Crystal record: LiCuS (F-43m)

The starting structure is that of Li2S (Fm-3m), with 1/2 of the Li replaced by Cu in one ordered arrangement.

VASP relaxed the cell in PBEsol, with PBE PAW potentials (Li_sv, S, Cu), a 520 eV cutoff, Gaussian smearing of 0.02 eV. That geometry also served for G0W0@PBE (ABINIT). A copy was also relaxed with PBEsol+U (our DFT code; an effective U of 5 eV on Cu d (orthogonalised atomic orbitals)) and the machine-learned potential PET-OMAD-S.

Computing times, on virtual CPUs of a shared Intel Xeon (Granite Rapids) server
Method | k-points | One run
PBEsol (VASP) | 9×9×9 | not given
PBEsol+U (our DFT code) | 9×9×9 | 7.3 s on 1 CPU
r2SCAN+D3(BJ) (our DFT code) | 9×9×9 | 7.3 s on 1 CPU
HSE06 (our DFT code) | 5×5×5 | 48 s on 1 CPU
G0W0@PBE (ABINIT) | 4×4×4 | not given
PET-OMAD-S | n/a | under 1 s on 1 CPU
One run is the wall time to compute the 3-atom cell from scratch, at fixed geometry with those k-points, plus any analysis of its bands, orbitals and charges, which differs between methods.

The G0W0@PBE gap is rough, as its k-mesh is coarse. The formation energy's elemental references include the S8 molecule.

The crystal is cubic (F-43m). Its primitive cell in POSCAR format:
LiCuS
1.0
0 2.7416 2.7416
2.7416 0 2.7416
2.7416 2.7416 0
Li S Cu
1 1 1
Direct
0.25 0.25 0.25
0 0 0
0.75 0.75 0.75

Property | PBEsol | G0W0@PBE | PBEsol+U | PET-OMAD-S
Band gap (eV) | 0.97 | 1.48 | 1.61 | n/a
Formation energy (eV/atom) | −0.757 | n/a | n/a | −0.756
Volume per atom (Å³) | 13.74 | n/a | 14.00 | 13.65
Mean static permittivity | n/a | n/a | 10.2 | n/a
Bulk modulus (GPa) | 77 | n/a | 72 | 76
Harmonic-mean electron mass (m_e) | 0.198 | n/a | 0.223 | n/a

In PBEsol the gap is direct; the valence edge is mainly Cu d and S p; the conduction edge is mainly S s and Cu s. The hybrid HSE06 in our DFT code disagrees on the band gap, giving 2.40 eV.

At 0 K, PBEsol finds no imaginary vibration at the zone centre.